Relaxed structures: HfGeO4

Biaxial strain was applied to HfGeO4 in the (001) plane. Positive strain is tensile. Indices refer to the conventional cell of the ordered crystal (P-421m). The atoms and the rest of the lattice relaxed, so that the only stress is the imposed one.

HfGeO4 (P-421m), relaxed in revTPSS (VASP):
{"group": "P-42_1m", "cell": {"a": 4.647, "c": 6.174}, "sites": [["Ge", "2c", 0, 0.5, 0.1168], ["Hf", "2c", 0, 0.5, 0.6309], ["O", "4e", 0.187, 0.687, 0.3556], ["O", "4e", 0.2025, 0.7025, 0.8873]]}

HfGeO4 (P-421m), -1.2% biaxial strain in the (001) plane, relaxed in PBEsol (VASP):
{"group": "P-42_1m", "cell": {"a": 4.559, "c": 6.18}, "sites": [["Ge", "2c", 0, 0.5, 0.1159], ["Hf", "2c", 0, 0.5, 0.6304], ["O", "4e", 0.186, 0.686, 0.3543], ["O", "4e", 0.2028, 0.7028, 0.8878]]}

HfGeO4 (P-421m), -1.2% biaxial strain in the (001) plane, relaxed in revTPSS (VASP):
{"group": "P-42_1m", "cell": {"a": 4.591, "c": 6.227}, "sites": [["Ge", "2c", 0, 0.5, 0.116], ["Hf", "2c", 0, 0.5, 0.6303], ["O", "4e", 0.1865, 0.6865, 0.3554], ["O", "4e", 0.2025, 0.7025, 0.8873]]}

HfGeO4 (P-421m), +1.2% biaxial strain in the (001) plane, relaxed in PBEsol (VASP):
{"group": "P-42_1m", "cell": {"a": 4.67, "c": 6.084}, "sites": [["Ge", "2c", 0, 0.5, 0.1175], ["Hf", "2c", 0, 0.5, 0.6316], ["O", "4e", 0.1869, 0.6869, 0.3548], ["O", "4e", 0.2021, 0.7021, 0.8877]]}

HfGeO4 (P-421m), +1.2% biaxial strain in the (001) plane, relaxed in revTPSS (VASP):
{"group": "P-42_1m", "cell": {"a": 4.702, "c": 6.126}, "sites": [["Ge", "2c", 0, 0.5, 0.1175], ["Hf", "2c", 0, 0.5, 0.6315], ["O", "4e", 0.1874, 0.6874, 0.3559], ["O", "4e", 0.2021, 0.7021, 0.8872]]}

HfGeO4 (P-421m), +2.4% biaxial strain in the (001) plane, relaxed in PBEsol (VASP):
{"group": "P-42_1m", "cell": {"a": 4.725, "c": 6.042}, "sites": [["Ge", "2c", 0, 0.5, 0.1181], ["Hf", "2c", 0, 0.5, 0.632], ["O", "4e", 0.1871, 0.6871, 0.355], ["O", "4e", 0.2013, 0.7013, 0.8877]]}

HfGeO4 (P-421m), +2.4% biaxial strain in the (001) plane, relaxed in revTPSS (VASP):
{"group": "P-42_1m", "cell": {"a": 4.758, "c": 6.082}, "sites": [["Ge", "2c", 0, 0.5, 0.1181], ["Hf", "2c", 0, 0.5, 0.632], ["O", "4e", 0.1875, 0.6875, 0.3561], ["O", "4e", 0.2015, 0.7015, 0.8871]]}

HfGeO4 (P-421m), +2.4% biaxial strain in the (001) plane, other dimensions held, relaxed in PBEsol (VASP):
{"group": "P-42_1m", "cell": {"a": 4.725, "c": 6.13}, "sites": [["Ge", "2c", 0, 0.5, 0.1184], ["Hf", "2c", 0, 0.5, 0.6324], ["O", "4e", 0.1865, 0.6865, 0.3555], ["O", "4e", 0.2002, 0.7002, 0.8877]]}

HfGeO4 (P-421m), +2.4% biaxial strain in the (001) plane, other dimensions held, relaxed in revTPSS (VASP):
{"group": "P-42_1m", "cell": {"a": 4.758, "c": 6.174}, "sites": [["Ge", "2c", 0, 0.5, 0.1184], ["Hf", "2c", 0, 0.5, 0.6324], ["O", "4e", 0.1868, 0.6868, 0.3565], ["O", "4e", 0.2003, 0.7003, 0.8873]]}
